EuRh4B4 (P42/nmc)

The starting structure is that of GdRh4B4 (P42/nmc), with Gd replaced by Eu.

VASP relaxed the atoms and the lattice in PBE+U, with PBE PAW potentials (B, Rh_pv, Eu), a 520 eV cutoff, Gaussian smearing of 0.1 eV, U = 6 eV on Eu f and 5×5×4 k-points along the computed cell's own vectors. The spins are collinear and spin–orbit coupling is left out, so no moment has an orbital part. An atom's moment is the part within a sphere round it, so the atoms' moments needn't add up to the cell's. In a test, a search of spin orders like the one below ended with antiparallel spins for three in four known antiferromagnets, and with parallel ones for seven in eight ferromagnets.

Computing times, on virtual CPUs of a shared Intel Xeon server
Method | k-points | Work | Runs | Total CPU time
PBE+U (VASP) | 5×5×4 | 1 cell of 18 atoms, relaxed | 3 | 4.2 h
A total includes any relaxation, mostly from another method's geometry, and further runs for band edges, spin states, other properties or references, whose cells and meshes can differ.

The PBE+U formation energy is against the pure elements, each relaxed by the same method, and has no fitted corrections. In a test on known compounds, such values lay typically 0.05 eV per atom from measured enthalpies, and over 0.18 in one case of ten. It doesn't show whether the crystal is stable against other compounds.

The crystal is tetragonal (P42/nmc). Its 18-atom cell in extended XYZ format, in Å:
18
Lattice="5.3728 0 0 0 5.3728 0 0 0 7.5086" pbc="T T T"
B 4.459 2.686 1.129
B 0.914 2.686 1.129
B 0 1.772 4.884
B 0 3.601 4.884
B 3.601 0 2.625
B 1.772 0 2.625
B 2.686 0.914 6.379
B 2.686 4.459 6.379
Rh 1.359 2.686 6.441
Rh 4.014 2.686 6.441
Rh 0 4.045 2.687
Rh 0 1.327 2.687
Rh 1.327 0 4.822
Rh 4.045 0 4.822
Rh 2.686 4.014 1.067
Rh 2.686 1.359 1.067
Eu 0 0 0
Eu 2.686 2.686 3.754

Spin moments in μB, in the same order of atoms:
PBE+U: 0.00 0.00 0.00 0.00 0.00 0.00 0.00 0.00 0.00 0.00 0.00 0.00 0.00 0.00 0.00 0.00 6.64 6.64

Property | Method and value
Net spin moment of the 18-atom cell | PBE+U gives 13.96 μB
Formation energy | PBE+U gives −0.436 eV/atom
Volume | PBE+U gives 12.04 Å³ per atom

In PBE+U the state given has parallel spins, and no gap or one of under 0.1 eV. Its spins started with sizes of 7 μB on Eu. The crystal was first relaxed from a start with parallel spins, and one other pattern of signs was then tried at that geometry. The first state is the one given. The other had antiparallel spins that cancel, and lay within 1 meV per atom of Eu of it, above or below. So small a difference leaves the true order open. The relaxation kept the symmetry of the atoms and their starting spins. Any distortions of under 0.02 Å were then averaged out.